Relaxed structures: NaZnSH

In NaZnSH, every Na atom was replaced by Li, K or Ag. Each began in the structure of NaZnSH, and the atoms and the lattice relaxed within its symmetry.

NaZnSH (R-3m), relaxed in optB88-vdW (VASP):
{"group": "R-3m", "cell": {"a": 3.799, "c": 32.069}, "sites": [["H", "6c", 0, 0, 0.195], ["Na", "3a", 0, 0, 0], ["Na", "3b", 0, 0, 0.5], ["S", "6c", 0, 0, 0.3917], ["Zn", "6c", 0, 0, 0.2459]]}

NaZnSH (R-3m), relaxed in MS0 (VASP):
{"group": "R-3m", "cell": {"a": 3.78, "c": 32.136}, "sites": [["H", "6c", 0, 0, 0.1961], ["Na", "3a", 0, 0, 0], ["Na", "3b", 0, 0, 0.5], ["S", "6c", 0, 0, 0.3921], ["Zn", "6c", 0, 0, 0.2461]]}

NaZnSH (R-3m), relaxed in r2SCAN+D3(BJ)-ATM+SOC (our DFT code):
{"group": "R-3m", "cell": {"a": 3.761, "c": 31.723}, "sites": [["H", "6c", 0, 0, 0.1952], ["Na", "3a", 0, 0, 0], ["Na", "3b", 0, 0, 0.5], ["S", "6c", 0, 0, 0.3921], ["Zn", "6c", 0, 0, 0.2459]]}

NaZnSH (R-3m), relaxed in HSE06 (VASP):
{"group": "R-3m", "cell": {"a": 3.795, "c": 32.442}, "sites": [["H", "6c", 0, 0, 0.1961], ["Na", "3a", 0, 0, 0], ["Na", "3b", 0, 0, 0.5], ["S", "6c", 0, 0, 0.392], ["Zn", "6c", 0, 0, 0.2466]]}

LiZnSH (R-3m), relaxed in PBEsol (our DFT code):
{"group": "R-3m", "cell": {"a": 3.652, "c": 29.316}, "sites": [["H", "6c", 0, 0, 0.1903], ["Li", "3a", 0, 0, 0], ["Li", "3b", 0, 0, 0.5], ["S", "6c", 0, 0, 0.3879], ["Zn", "6c", 0, 0, 0.2454]]}

LiZnSH (R-3m), relaxed in optB88-vdW (VASP):
{"group": "R-3m", "cell": {"a": 3.698, "c": 29.786}, "sites": [["H", "6c", 0, 0, 0.191], ["Li", "3a", 0, 0, 0], ["Li", "3b", 0, 0, 0.5], ["S", "6c", 0, 0, 0.3874], ["Zn", "6c", 0, 0, 0.2456]]}

LiZnSH (R-3m), relaxed in MS0 (VASP):
{"group": "R-3m", "cell": {"a": 3.668, "c": 29.94}, "sites": [["H", "6c", 0, 0, 0.1928], ["Li", "3a", 0, 0, 0], ["Li", "3b", 0, 0, 0.5], ["S", "6c", 0, 0, 0.3872], ["Zn", "6c", 0, 0, 0.2466]]}

LiZnSH (R-3m), relaxed in r2SCAN+D3(BJ)-ATM+SOC (our DFT code):
{"group": "R-3m", "cell": {"a": 3.662, "c": 29.452}, "sites": [["H", "6c", 0, 0, 0.1912], ["Li", "3a", 0, 0, 0], ["Li", "3b", 0, 0, 0.5], ["S", "6c", 0, 0, 0.3879], ["Zn", "6c", 0, 0, 0.2457]]}

LiZnSH (R-3m), relaxed in HSE06 (VASP):
{"group": "R-3m", "cell": {"a": 3.688, "c": 29.902}, "sites": [["H", "6c", 0, 0, 0.1917], ["Li", "3a", 0, 0, 0], ["Li", "3b", 0, 0, 0.5], ["S", "6c", 0, 0, 0.3875], ["Zn", "6c", 0, 0, 0.2463]]}

KZnSH (R-3m), relaxed in PBEsol (our DFT code):
{"group": "R-3m", "cell": {"a": 3.874, "c": 35.191}, "sites": [["H", "6c", 0, 0, 0.2014], ["K", "3a", 0, 0, 0], ["K", "3b", 0, 0, 0.5], ["S", "6c", 0, 0, 0.3959], ["Zn", "6c", 0, 0, 0.2473]]}

KZnSH (R-3m), relaxed in optB88-vdW (VASP):
{"group": "R-3m", "cell": {"a": 3.928, "c": 35.336}, "sites": [["H", "6c", 0, 0, 0.201], ["K", "3a", 0, 0, 0], ["K", "3b", 0, 0, 0.5], ["S", "6c", 0, 0, 0.3955], ["Zn", "6c", 0, 0, 0.247]]}

KZnSH (R-3m), relaxed in MS0 (VASP):
{"group": "R-3m", "cell": {"a": 3.909, "c": 35.816}, "sites": [["H", "6c", 0, 0, 0.2026], ["K", "3a", 0, 0, 0], ["K", "3b", 0, 0, 0.5], ["S", "6c", 0, 0, 0.3959], ["Zn", "6c", 0, 0, 0.2475]]}

KZnSH (R-3m), relaxed in r2SCAN+D3(BJ)-ATM+SOC (our DFT code):
{"group": "R-3m", "cell": {"a": 3.888, "c": 35.225}, "sites": [["H", "6c", 0, 0, 0.2015], ["K", "3a", 0, 0, 0], ["K", "3b", 0, 0, 0.5], ["S", "6c", 0, 0, 0.396], ["Zn", "6c", 0, 0, 0.2471]]}

KZnSH (R-3m), relaxed in HSE06 (VASP):
{"group": "R-3m", "cell": {"a": 3.926, "c": 35.881}, "sites": [["H", "6c", 0, 0, 0.202], ["K", "3a", 0, 0, 0], ["K", "3b", 0, 0, 0.5], ["S", "6c", 0, 0, 0.3958], ["Zn", "6c", 0, 0, 0.2475]]}

AgZnSH (R-3m), unstable to distortion according to a learned potential, relaxed in PBEsol (our DFT code):
{"group": "R-3m", "cell": {"a": 3.598, "c": 31.572}, "sites": [["Ag", "3a", 0, 0, 0], ["Ag", "3b", 0, 0, 0.5], ["H", "6c", 0, 0, 0.1899], ["S", "6c", 0, 0, 0.3906], ["Zn", "6c", 0, 0, 0.2426]]}

AgZnSH (R-3m), unstable to distortion according to a learned potential, relaxed in optB88-vdW (VASP):
{"group": "R-3m", "cell": {"a": 3.668, "c": 32.401}, "sites": [["Ag", "3a", 0, 0, 0], ["Ag", "3b", 0, 0, 0.5], ["H", "6c", 0, 0, 0.1917], ["S", "6c", 0, 0, 0.391], ["Zn", "6c", 0, 0, 0.2433]]}

AgZnSH (R-3m), unstable to distortion according to a learned potential, relaxed in MS0 (VASP):
{"group": "R-3m", "cell": {"a": 3.652, "c": 32.269}, "sites": [["Ag", "3a", 0, 0, 0], ["Ag", "3b", 0, 0, 0.5], ["H", "6c", 0, 0, 0.1918], ["S", "6c", 0, 0, 0.392], ["Zn", "6c", 0, 0, 0.2428]]}

AgZnSH (R-3m), unstable to distortion according to a learned potential, relaxed in r2SCAN+D3(BJ)-ATM+SOC (our DFT code):
{"group": "R-3m", "cell": {"a": 3.635, "c": 31.907}, "sites": [["Ag", "3a", 0, 0, 0], ["Ag", "3b", 0, 0, 0.5], ["H", "6c", 0, 0, 0.1916], ["S", "6c", 0, 0, 0.3914], ["Zn", "6c", 0, 0, 0.2433]]}

AgZnSH (R-3m), unstable to distortion according to a learned potential, relaxed in HSE06 (VASP):
{"group": "R-3m", "cell": {"a": 3.676, "c": 32.572}, "sites": [["Ag", "3a", 0, 0, 0], ["Ag", "3b", 0, 0, 0.5], ["H", "6c", 0, 0, 0.193], ["S", "6c", 0, 0, 0.3912], ["Zn", "6c", 0, 0, 0.2446]]}

AgZnSH (R-3m), held on the lattice of NaZnSH, relaxed in r2SCAN (our DFT code):
{"group": "R-3m", "cell": {"a": 3.776, "c": 32.085}, "sites": [["Ag", "3a", 0, 0, 0], ["Ag", "3b", 0, 0, 0.5], ["H", "6c", 0, 0, 0.193], ["S", "6c", 0, 0, 0.3918], ["Zn", "6c", 0, 0, 0.2448]]}

AgZnSH (R-3m), held on the lattice of NaZnSH, relaxed in PBEsol (our DFT code):
{"group": "R-3m", "cell": {"a": 3.753, "c": 32.033}, "sites": [["Ag", "3a", 0, 0, 0], ["Ag", "3b", 0, 0, 0.5], ["H", "6c", 0, 0, 0.1922], ["S", "6c", 0, 0, 0.3907], ["Zn", "6c", 0, 0, 0.2449]]}

AgZnSH (R-3m), held on the lattice of NaZnSH, relaxed in optB88-vdW (VASP):
{"group": "R-3m", "cell": {"a": 3.8, "c": 32.064}, "sites": [["Ag", "3a", 0, 0, 0], ["Ag", "3b", 0, 0, 0.5], ["H", "6c", 0, 0, 0.1921], ["S", "6c", 0, 0, 0.3912], ["Zn", "6c", 0, 0, 0.2444]]}

AgZnSH (R-3m), held on the lattice of NaZnSH, relaxed in MS0 (VASP):
{"group": "R-3m", "cell": {"a": 3.781, "c": 32.134}, "sites": [["Ag", "3a", 0, 0, 0], ["Ag", "3b", 0, 0, 0.5], ["H", "6c", 0, 0, 0.1934], ["S", "6c", 0, 0, 0.3916], ["Zn", "6c", 0, 0, 0.2451]]}

AgZnSH (R-3m), held on the lattice of NaZnSH, relaxed in r2SCAN+D3(BJ)-ATM+SOC (our DFT code):
{"group": "R-3m", "cell": {"a": 3.761, "c": 31.723}, "sites": [["Ag", "3a", 0, 0, 0], ["Ag", "3b", 0, 0, 0.5], ["H", "6c", 0, 0, 0.1922], ["S", "6c", 0, 0, 0.3917], ["Zn", "6c", 0, 0, 0.2445]]}

AgZnSH (R-3m), held on the lattice of NaZnSH, relaxed in HSE06 (VASP):
{"group": "R-3m", "cell": {"a": 3.795, "c": 32.442}, "sites": [["Ag", "3a", 0, 0, 0], ["Ag", "3b", 0, 0, 0.5], ["H", "6c", 0, 0, 0.1936], ["S", "6c", 0, 0, 0.3915], ["Zn", "6c", 0, 0, 0.2456]]}
